Monoclinic Tl2LiAgThO4 from first principles

This crystal was built from Rb2Li2ThO4 (C2/m) by replacing 50% of the Li by Ag in an ordered pattern, then replacing Rb by Tl.

Method
We optimised the atoms and lattice with plane-wave HSE06 in our DFT code, keeping the symmetry. For comparison we relaxed it with r2SCAN (our DFT code) and the hybrid PBEsol0+SOC (our DFT code).

Computing times, on virtual CPUs of a shared AMD EPYC server
Method | k-points | One run
HSE06 (our DFT code) | 4×4×2 | 87 s on 1 CPU
r2SCAN (our DFT code) | 7×7×4 | 2 min on 1 CPU
r2SCAN+D4 (our DFT code) | 7×7×4 | 2.4 min on 2 CPUs
mTASK (VASP) | 7×7×4 | not given
PBEsol0+SOC (our DFT code) | 4×4×2 | 2.9 min on 8 CPUs
One run is the wall time to compute the 9-atom cell from scratch, at fixed geometry with those k-points, plus any analysis of its bands, orbitals and charges, which differs between methods. Semilocal runs correct the energies, forces and stresses of HSE06 (our DFT code) and PBEsol0+SOC (our DFT code) for a coarse k-mesh, and a single run's time leaves them out.

An atom moved by 1.2 Å as the cell relaxed, so its bonds may not be those that it was built with. The cell's proportions changed by 81% as it relaxed. PBEsol0 is a global hybrid on PBEsol. The HSE06 k-mesh is coarse, which can put its gap about 0.05 eV off.

Properties
Property | Method and value
Band gap (eV) | HSE06 gives 2.98, r2SCAN gives 2.20, PBEsol0+SOC gives 3.02
Formation energy (eV/atom) | HSE06 gives −1.749, r2SCAN gives −1.868
Volume per atom (Å³) | HSE06 gives 20.67, r2SCAN gives 19.54, PBEsol0+SOC gives 18.83
Bulk modulus (GPa) | PBEsol0+SOC gives 36
Harmonic-mean electron mass (m_e) | r2SCAN gives 0.511
Harmonic-mean hole mass (m_e) | r2SCAN gives 0.77

LDA in the program VASP disagrees on the harmonic-mean electron mass, giving 0.934 m_e. The machine-learned potential MACE-MPA-0 disagrees on the volume per atom, giving 22.95 Å³.

Stability
At 0 K, HSE06 finds no imaginary vibration at the zone centre.

Structure
Monoclinic, Cm (No. 8), with a = 12.319 Å, b = 3.725 Å, c = 9.215 Å, β = 118.4°
Ag 2a (0.2042, 0, 0.814)
Li 2a (0.7994, 0, 0.189)
O 2a (0.0270, 0, 0.772), 2a (0.9537, 0, 0.211), 2a (0.3860, 0, 0.874), 2a (0.6356, 0, 0.135)
Tl 2a (0.5841, 0, 0.388), 2a (0.4014, 0, 0.607)
Th 2a (0.0086, 0, 0.009)